Relaxed structures: Ni2BrCl3

The Br and Cl atoms of Ni2BrCl3 were arranged in different patterns on the sites that they share. All patterns used one cell of 12 atoms with 8 of these sites, and the atoms and the lattice relaxed.

Ni2BrCl3 (P1), P1 order with 50% unlike pairs, relaxed in r2SCAN+rVV10:
12
Lattice="5.3647 -3.8614 0.4753 -5.4305 -3.9381 -0.4171 1.3595 -3.8513 -5.8278" pbc="T T T"
Cl -0.145 -6.433 -4.849
Cl 5.252 -6.394 -4.403
Br 2.207 -8.367 -3.788
Br 2.24 -4.468 -3.817
Ni 0.625 -5.855 -2.873
Ni 0.658 -1.955 -2.902
Cl -0.847 -3.252 -1.95
Cl -0.88 -7.152 -1.921
Cl -3.995 -5.278 -1.377
Cl 1.402 -5.239 -0.93
Ni -0.073 -7.78 0.025
Ni -0.041 -3.88 -0.004

Ni2BrCl3 (P1), P1 order with 50% unlike pairs, relaxed in rVV10 (doubtful: it relaxed to a cell whose proportions differ from the given one's by over 8%):
12
Lattice="5.1965 -4.067 0.485 -5.2423 -4.1211 -0.4107 1.329 -4.035 -5.9088" pbc="T T T"
Cl -0.151 -6.756 -4.906
Cl 5.069 -6.729 -4.458
Br 2.213 -4.686 -3.87
Br 2.19 -8.78 -3.833
Ni 0.622 -6.147 -2.905
Ni 0.645 -2.053 -2.942
Cl -0.841 -3.409 -1.967
Cl -0.864 -7.503 -1.93
Cl -3.822 -5.513 -1.388
Cl 1.398 -5.486 -0.94
Ni -0.055 -8.168 0.039
Ni -0.032 -4.074 0.001

Ni2BrCl3 (P-1), P-1 order with 50% unlike pairs, relaxed in rVV10 (doubtful: it relaxed to a cell whose proportions differ from the given one's by over 8%):
{"group": "P-1", "cell": {"a": 6.621, "b": 6.684, "c": 7.272, "alpha": 104.1, "beta": 115.15, "gamma": 104.26}, "sites": [["Br", "2i", 0.3802, 0.64, 0.6773], ["Cl", "2i", 0.054, 0.286, 0.1762], ["Cl", "2i", 0.1082, 0.8751, 0.3179], ["Cl", "2i", 0.4415, 0.2133, 0.8103], ["Ni", "2i", 0.2447, 0.2466, 0.4924], ["Ni", "2i", 0.2461, 0.2445, 0.9926]]}

Ni2BrCl3 (P-1), P-1 order with 43% unlike pairs, relaxed in r2SCAN+rVV10:
{"group": "P-1", "cell": {"a": 6.661, "b": 6.759, "c": 7.117, "alpha": 103.0, "beta": 113.3, "gamma": 109.17}, "sites": [["Br", "2i", 0.3677, 0.6105, 0.3205], ["Cl", "2i", 0.1515, 0.8714, 0.6872], ["Cl", "2i", 0.1836, 0.4586, 0.8093], ["Cl", "2i", 0.3022, 0.0208, 0.1813], ["Ni", "1c", 0, 0.5, 0], ["Ni", "1d", 0.5, 0, 0], ["Ni", "1f", 0.5, 0, 0.5], ["Ni", "1g", 0, 0.5, 0.5]]}

Ni2BrCl3 (P-1), P-1 order with 43% unlike pairs, relaxed in rVV10 (doubtful: it relaxed to a cell whose proportions differ from the given one's by over 8%):
{"group": "P-1", "cell": {"a": 6.651, "b": 6.71, "c": 7.279, "alpha": 105.17, "beta": 114.04, "gamma": 104.72}, "sites": [["Br", "2i", 0.3703, 0.6051, 0.3185], ["Cl", "2i", 0.1502, 0.8744, 0.6893], ["Cl", "2i", 0.1827, 0.4514, 0.807], ["Cl", "2i", 0.3019, 0.0246, 0.1827], ["Ni", "1c", 0, 0.5, 0], ["Ni", "1d", 0.5, 0, 0], ["Ni", "1f", 0.5, 0, 0.5], ["Ni", "1g", 0, 0.5, 0.5]]}

Ni2BrCl3 (P1), P1 order with 36% unlike pairs, relaxed in rVV10 (doubtful: it relaxed to a cell whose proportions differ from the given one's by over 8%):
12
Lattice="5.2606 -4.0637 0.4856 -5.2175 -4.1063 -0.4002 1.3837 -4.1348 -5.9041" pbc="T T T"
Ni 1.386 -8.225 -5.854
Cl -0.034 -6.804 -4.89
Br 5.005 -6.832 -4.52
Cl 2.158 -8.902 -3.879
Br 2.27 -4.697 -3.871
Ni 0.702 -6.166 -2.894
Ni 5.922 -6.133 -2.455
Cl -0.76 -7.564 -1.966
Cl -0.783 -3.424 -1.921
Cl -3.715 -5.476 -1.408
Cl 1.448 -5.491 -0.912
Ni 0.047 -8.181 0.005
